Relaxed structures: TiMoN2

In TiMoN2, every Mo atom was replaced by Cr or W. Each began in the structure of TiMoN2, and the atoms and the lattice relaxed within its symmetry.

TiCrN2 (P4/mmm), held on the lattice of TiMoN2, spin-polarized, relaxed in PBE (GPAW):
{"group": "P4/mmm", "cell": {"a": 3.028, "c": 4.307}, "sites": [["Cr", "1d", 0.5, 0.5, 0.5], ["N", "1b", 0, 0, 0.5], ["N", "1c", 0.5, 0.5, 0], ["Ti", "1a", 0, 0, 0]]}
